Pb2ZrRuO6 (Amm2)

Pb2ZrRuO6 was modelled from Pb2ZrSnO6 (Amm2; itself made from PbZrO3 by substitution) by replacing Sn by Ru.

Our DFT code relaxed the cell in PBEsol, with our DFT code's soft PAW datasets, plane waves to 420 eV, Gaussian smearing of 0.1 eV. That geometry also served for MS2 (VASP). A copy was also relaxed with the machine-learned potential SevenNet-l3i5.

Computing times, on virtual CPUs of a shared Intel Xeon (Granite Rapids) server
Method | k-points | One run
PBEsol (our DFT code) | 4×8×8 | 3.9 min on 2 CPUs
MS2 (VASP) | 4×8×8 | not given
SevenNet-l3i5 | n/a | under 1 s on 1 CPU
One run is the wall time to compute the 10-atom cell from scratch, at fixed geometry with those k-points, plus any analysis of its bands, orbitals and charges, which differs between methods.

A machine-learned potential finds that this structure, once disturbed, distorts and gains at least 24 meV per atom. The density of states is a broadened average over interpolated bands, and can be 20% or more from the value at the Fermi level itself. PBEsol often misses the gap of magnetic compounds like this one. Bulk Pb2ZrRuO6 was computed with parallel spins. At its relaxed geometry under PBEsol, the lower of two antiparallel starts ends within 15 meV per magnetic atom, so the true order is left open.

The crystal is orthorhombic (Amm2). Its primitive cell in extended XYZ format, in Å:
10
Lattice="8.1291 0 0 0 2.8534 2.8721 0 -2.8534 2.8721" pbc="T T T"
O 0 -1.542 1.681
O 0 1.542 1.681
O 6.038 0 3.083
O 4.065 -1.495 1.685
O 4.065 1.495 1.685
O 2.091 0 3.083
Zr 0 0 2.933
Ru 4.065 0 3.008
Pb 6.043 0 5.556
Pb 2.087 0 5.556

Property | Method and value
Formation energy (eV/atom) | PBEsol gives −1.730, SevenNet-l3i5 gives −1.643
Spin moment per atom (μB) | PBEsol gives 0.14, MS2 gives 0.20
Volume per atom (Å³) | PBEsol gives 13.32, SevenNet-l3i5 gives 14.12
Density of states at E_F (states/eV per atom) | PBEsol gives 0.35, MS2 gives 0.20

It has no band gap in PBEsol, and the states at the Fermi level are mainly Ru d and O p.

At 0 K, SevenNet-l3i5 finds it unstable, with imaginary vibration at the zone centre (down to 45i cm⁻¹).